Relaxed structures: TiNi5Si

In TiNi5Si, one Ni atom in 20 (12-fold site) was replaced by Fe, Co or Ag. All runs used one cell of 28 atoms, in which the atoms and the lattice relaxed.

TiNi5Si (P4/mmm), relaxed in r2SCAN+rVV10:
{"group": "P4/mmm", "cell": {"a": 3.614, "c": 6.222}, "sites": [["Ni", "1c", 0.5, 0.5, 0], ["Ni", "4i", 0, 0.5, 0.2817], ["Si", "1d", 0.5, 0.5, 0.5], ["Ti", "1a", 0, 0, 0]]}

TiNi5Si (P4/mmm), relaxed in HSE06:
{"group": "P4/mmm", "cell": {"a": 3.614, "c": 6.234}, "sites": [["Ni", "1c", 0.5, 0.5, 0], ["Ni", "4i", 0, 0.5, 0.2821], ["Si", "1d", 0.5, 0.5, 0.5], ["Ti", "1a", 0, 0, 0]]}

Fe substituting for Ni (12-fold site) in TiNi5Si (P4/mmm), 1 in 20, relaxed in r2SCAN:
{"group": "I4/mmm", "cell": {"a": 7.195, "c": 12.65}, "sites": [["Fe", "2b", 0, 0, 0.5], ["Ni", "2a", 0, 0, 0], ["Ni", "4c", 0, 0.5, 0], ["Ni", "16n", 0, 0.2501, 0.141], ["Ni", "16n", 0, 0.2504, 0.3573], ["Si", "4d", 0, 0.5, 0.25], ["Si", "4e", 0, 0, 0.2498], ["Ti", "8h", 0.2444, 0.2444, 0.5]]}

Fe substituting for Ni (12-fold site) in TiNi5Si (P4/mmm), 1 in 20, relaxed in PBEsol:
{"group": "I4/mmm", "cell": {"a": 7.171, "c": 12.622}, "sites": [["Fe", "2b", 0, 0, 0.5], ["Ni", "2a", 0, 0, 0], ["Ni", "4c", 0, 0.5, 0], ["Ni", "16n", 0, 0.2501, 0.1405], ["Ni", "16n", 0, 0.2503, 0.3576], ["Si", "4d", 0, 0.5, 0.25], ["Si", "4e", 0, 0, 0.2497], ["Ti", "8h", 0.2444, 0.2444, 0.5]]}

Fe substituting for Ni (12-fold site) in TiNi5Si (P4/mmm), 1 in 20, relaxed in r2SCAN+rVV10:
{"group": "I4/mmm", "cell": {"a": 7.174, "c": 12.617}, "sites": [["Fe", "2b", 0, 0, 0.5], ["Ni", "2a", 0, 0, 0], ["Ni", "4c", 0, 0.5, 0], ["Ni", "16n", 0, 0.2501, 0.1409], ["Ni", "16n", 0, 0.2504, 0.3573], ["Si", "4d", 0, 0.5, 0.25], ["Si", "4e", 0, 0, 0.2498], ["Ti", "8h", 0.2446, 0.2446, 0.5]]}

Fe substituting for Ni (12-fold site) in TiNi5Si (P4/mmm), 1 in 20, relaxed in HSE06:
{"group": "I4/mmm", "cell": {"a": 7.169, "c": 12.644}, "sites": [["Fe", "2b", 0, 0, 0.5], ["Ni", "2a", 0, 0, 0], ["Ni", "4c", 0, 0.5, 0], ["Ni", "16n", 0, 0.2497, 0.1414], ["Ni", "16n", 0, 0.2508, 0.3569], ["Si", "4d", 0, 0.5, 0.25], ["Si", "4e", 0, 0, 0.2504], ["Ti", "8h", 0.2428, 0.2428, 0.5]]}

Co substituting for Ni (12-fold site) in TiNi5Si (P4/mmm), 1 in 20, relaxed in r2SCAN:
{"group": "I4/mmm", "cell": {"a": 7.213, "c": 12.573}, "sites": [["Co", "2a", 0, 0, 0], ["Ni", "2b", 0, 0, 0.5], ["Ni", "4c", 0, 0.5, 0], ["Ni", "16n", 0, 0.2501, 0.1418], ["Ni", "16n", 0, 0.2502, 0.3593], ["Si", "4d", 0, 0.5, 0.25], ["Si", "4e", 0, 0, 0.2503], ["Ti", "8h", 0.2463, 0.2463, 0]]}

Co substituting for Ni (12-fold site) in TiNi5Si (P4/mmm), 1 in 20, relaxed in PBEsol:
{"group": "I4/mmm", "cell": {"a": 7.19, "c": 12.543}, "sites": [["Co", "2b", 0, 0, 0.5], ["Ni", "2a", 0, 0, 0], ["Ni", "4c", 0, 0.5, 0], ["Ni", "16n", 0, 0.2501, 0.3585], ["Ni", "16n", 0, 0.2502, 0.1403], ["Si", "4d", 0, 0.5, 0.25], ["Si", "4e", 0, 0, 0.2496], ["Ti", "8h", 0.2464, 0.2464, 0.5]]}

Co substituting for Ni (12-fold site) in TiNi5Si (P4/mmm), 1 in 20, relaxed in r2SCAN+rVV10:
{"group": "I4/mmm", "cell": {"a": 7.192, "c": 12.54}, "sites": [["Co", "2b", 0, 0, 0.5], ["Ni", "2a", 0, 0, 0], ["Ni", "4c", 0, 0.5, 0], ["Ni", "16n", 0, 0.2501, 0.3582], ["Ni", "16n", 0, 0.2501, 0.1407], ["Si", "4d", 0, 0.5, 0.25], ["Si", "4e", 0, 0, 0.2497], ["Ti", "8h", 0.2464, 0.2464, 0.5]]}

Co substituting for Ni (12-fold site) in TiNi5Si (P4/mmm), 1 in 20, relaxed in HSE06:
{"group": "I4/mmm", "cell": {"a": 7.187, "c": 12.568}, "sites": [["Co", "2b", 0, 0, 0.5], ["Ni", "2a", 0, 0, 0], ["Ni", "4c", 0, 0.5, 0], ["Ni", "16n", 0, 0.2501, 0.3579], ["Ni", "16n", 0, 0.2502, 0.1409], ["Si", "4d", 0, 0.5, 0.25], ["Si", "4e", 0, 0, 0.2496], ["Ti", "8h", 0.2453, 0.2453, 0.5]]}

Ag substituting for Ni (12-fold site) in TiNi5Si (P4/mmm), 1 in 20, relaxed in r2SCAN:
{"group": "I4/mmm", "cell": {"a": 7.324, "c": 12.505}, "sites": [["Ag", "2b", 0, 0, 0.5], ["Ni", "2a", 0, 0, 0], ["Ni", "4c", 0, 0.5, 0], ["Ni", "16n", 0, 0.2489, 0.1417], ["Ni", "16n", 0, 0.2544, 0.3573], ["Si", "4d", 0, 0.5, 0.25], ["Si", "4e", 0, 0, 0.2516], ["Ti", "8h", 0.2406, 0.2406, 0]]}

Ag substituting for Ni (12-fold site) in TiNi5Si (P4/mmm), 1 in 20, relaxed in PBEsol:
{"group": "I4/mmm", "cell": {"a": 7.302, "c": 12.461}, "sites": [["Ag", "2b", 0, 0, 0.5], ["Ni", "2a", 0, 0, 0], ["Ni", "4c", 0, 0.5, 0], ["Ni", "16n", 0, 0.249, 0.1414], ["Ni", "16n", 0, 0.2543, 0.3577], ["Si", "4d", 0, 0.5, 0.25], ["Si", "4e", 0, 0, 0.2516], ["Ti", "8h", 0.2409, 0.2409, 0]]}

Ag substituting for Ni (12-fold site) in TiNi5Si (P4/mmm), 1 in 20, relaxed in r2SCAN+rVV10:
{"group": "I4/mmm", "cell": {"a": 7.302, "c": 12.473}, "sites": [["Ag", "2b", 0, 0, 0.5], ["Ni", "2a", 0, 0, 0], ["Ni", "4c", 0, 0.5, 0], ["Ni", "16n", 0, 0.2489, 0.1417], ["Ni", "16n", 0, 0.2543, 0.3574], ["Si", "4d", 0, 0.5, 0.25], ["Si", "4e", 0, 0, 0.2516], ["Ti", "8h", 0.2407, 0.2407, 0]]}

Ag substituting for Ni (12-fold site) in TiNi5Si (P4/mmm), 1 in 20, relaxed in HSE06:
{"group": "I4/mmm", "cell": {"a": 7.301, "c": 12.511}, "sites": [["Ag", "2b", 0, 0, 0.5], ["Ni", "2a", 0, 0, 0], ["Ni", "4c", 0, 0.5, 0], ["Ni", "16n", 0, 0.249, 0.1418], ["Ni", "16n", 0, 0.2543, 0.357], ["Si", "4d", 0, 0.5, 0.25], ["Si", "4e", 0, 0, 0.2514], ["Ti", "8h", 0.2396, 0.2396, 0]]}
